Relaxed structures: LaAg8Zn4

The amount of Mg in LaAg8Zn4 was varied, by putting it in place of one Ag atom (12-fold site) in cells of 26 and 13 atoms. In each cell the atoms and the lattice relaxed.

LaAg8Zn4 (I4/mmm), relaxed in PBEsol:
{"group": "I4/mmm", "cell": {"a": 9.301, "c": 5.166}, "sites": [["Ag", "8i", 0, 0.3503, 0], ["Ag", "8j", 0, 0.2194, 0.5], ["La", "2a", 0, 0, 0], ["Zn", "8f", 0.25, 0.25, 0.25]]}

LaAg8Zn4 (I4/mmm), relaxed in HSE06:
{"group": "I4/mmm", "cell": {"a": 9.49, "c": 5.275}, "sites": [["Ag", "8i", 0, 0.3498, 0], ["Ag", "8j", 0, 0.2192, 0.5], ["La", "2a", 0, 0, 0], ["Zn", "8f", 0.25, 0.25, 0.25]]}

Mg substituting for Ag (12-fold site) in LaAg8Zn4 (I4/mmm), 6.25% Mg, relaxed in r2SCAN:
26
Lattice="-4.7034 4.7389 2.6049 4.7034 4.7389 2.6049 4.7034 4.7239 -7.7884" pbc="T T T"
Ag 2.623 4.728 -5.19
Ag 4.697 6.828 -5.184
La 0.059 9.466 -5.136
Zn 2.35 7.092 -3.888
Zn 7.054 7.102 -3.887
Zn 2.343 11.798 -3.874
Ag 1.446 4.721 -2.555
Ag -0.006 7.366 -2.591
Ag 4.714 8.055 -2.578
Ag 2.109 9.467 -2.585
Ag 4.714 10.878 -2.592
Zn 2.343 7.136 -1.296
Zn 7.041 7.105 -1.285
Ag -0.016 3.321 -0.013
Mg 2.542 4.735 0.007
Ag -0.016 6.149 0.026
Ag 4.66 6.774 0.004
La 0.059 9.467 -0.035
Ag 3.34 9.476 0.025
Zn -2.377 7.072 1.3
Zn 2.326 7.138 1.319
Ag -1.364 4.733 2.593
Ag 1.446 4.75 2.569
Ag -0.044 7.435 2.614
Ag 2.062 9.474 2.612
Zn 2.338 7.104 3.903

Mg substituting for Ag (12-fold site) in LaAg8Zn4 (I4/mmm), 6.25% Mg, relaxed in PBEsol:
26
Lattice="-4.6484 4.6949 2.5881 4.6484 4.6949 2.5881 4.6484 4.665 -7.7109" pbc="T T T"
Ag 2.6 4.672 -5.136
Ag 4.643 6.744 -5.132
La 0.064 9.362 -5.071
Zn 2.324 7.011 -3.84
Zn 6.973 7.028 -3.845
Zn 2.314 11.667 -3.826
Ag -0.005 7.296 -2.553
Ag 4.656 7.973 -2.552
Ag 1.428 4.674 -2.526
Ag 2.073 9.367 -2.548
Ag 4.656 10.762 -2.544
Zn 6.957 7.035 -1.261
Zn 2.314 7.068 -1.27
Ag -0.018 3.29 -0.013
Mg 2.534 4.687 0.013
Ag -0.018 6.085 0.039
Ag 4.606 6.712 0.012
La 0.064 9.372 -0.025
Ag 3.303 9.386 0.039
Zn -2.353 6.997 1.301
Zn 2.295 7.073 1.313
Ag -1.345 4.684 2.575
Ag 1.428 4.701 2.553
Ag -0.043 7.357 2.603
Ag 2.024 9.382 2.602
Zn 2.308 7.034 3.876

Mg substituting for Ag (12-fold site) in LaAg8Zn4 (I4/mmm), 6.25% Mg, relaxed in HSE06:
26
Lattice="-4.7461 4.7825 2.6308 4.7461 4.7825 2.6308 4.7461 4.7736 -7.8771" pbc="T T T"
Ag 2.654 4.776 -5.25
Ag 4.741 6.892 -5.244
La 0.062 9.56 -5.197
Zn 2.373 7.161 -3.935
Zn 7.119 7.173 -3.935
Zn 2.361 11.905 -3.926
Ag 1.465 4.768 -2.585
Ag -0.005 7.442 -2.625
Ag 4.755 8.13 -2.607
Ag 2.121 9.558 -2.619
Ag 4.755 10.987 -2.631
Zn 2.361 7.211 -1.313
Zn 7.105 7.174 -1.303
Ag -0.016 3.35 -0.012
Mg 2.572 4.78 0.004
Ag -0.016 6.211 0.02
Ag 4.7 6.833 0.002
La 0.062 9.557 -0.041
Ag 3.369 9.567 0.021
Zn -2.403 7.131 1.31
Zn 2.343 7.212 1.328
Ag -1.377 4.776 2.618
Ag 1.465 4.793 2.593
Ag -0.046 7.51 2.637
Ag 2.074 9.563 2.635
Zn 2.359 7.169 3.941

Mg substituting for Ag (12-fold site) in LaAg8Zn4 (I4/mmm), 12.5% Mg, relaxed in r2SCAN:
13
Lattice="0 0 -5.2082 -4.6883 -4.7621 2.6041 -4.6883 4.7621 -2.6041" pbc="T T T"
Ag -4.736 2.702 -5.208
Zn -7.056 -2.35 -3.896
Zn -7.056 2.35 -3.896
Ag -4.69 -1.422 -2.604
Ag -7.292 0 -2.604
Mg -2.153 0 -2.604
Ag -4.69 1.422 -2.604
Zn -7.056 -2.35 -1.312
Zn -7.056 2.35 -1.312
Ag -4.736 -2.702 0
La -9.268 0 0
Ag -6.013 0 0
Ag -3.208 0 0

Mg substituting for Ag (12-fold site) in LaAg8Zn4 (I4/mmm), 12.5% Mg, relaxed in PBEsol:
13
Lattice="0 0 -5.1595 -4.6332 -4.7189 2.5798 -4.6332 4.7189 -2.5798" pbc="T T T"
Ag -4.679 2.672 -5.16
Zn -6.976 -2.325 -3.862
Zn -6.976 2.325 -3.862
Ag -4.64 -1.407 -2.58
Ag -7.222 0 -2.58
Mg -2.108 0 -2.58
Ag -4.64 1.407 -2.58
Zn -6.976 -2.325 -1.298
Zn -6.976 2.325 -1.298
Ag -4.679 -2.672 0
La -9.151 0 0
Ag -5.938 0 0
Ag -3.169 0 0

Mg substituting for Ag (12-fold site) in LaAg8Zn4 (I4/mmm), 12.5% Mg, relaxed in HSE06:
13
Lattice="0 0 -5.2678 -4.73 -4.8071 2.6339 -4.73 4.8071 -2.6339" pbc="T T T"
Ag -4.779 2.731 -5.268
Zn -7.122 -2.365 -3.942
Zn -7.122 2.365 -3.942
Ag -4.734 -1.44 -2.634
Ag -7.366 0 -2.634
Mg -2.162 0 -2.634
Ag -4.734 1.44 -2.634
Zn -7.122 -2.365 -1.326
Zn -7.122 2.365 -1.326
Ag -4.779 -2.731 0
La -9.347 0 0
Ag -6.065 0 0
Ag -3.227 0 0
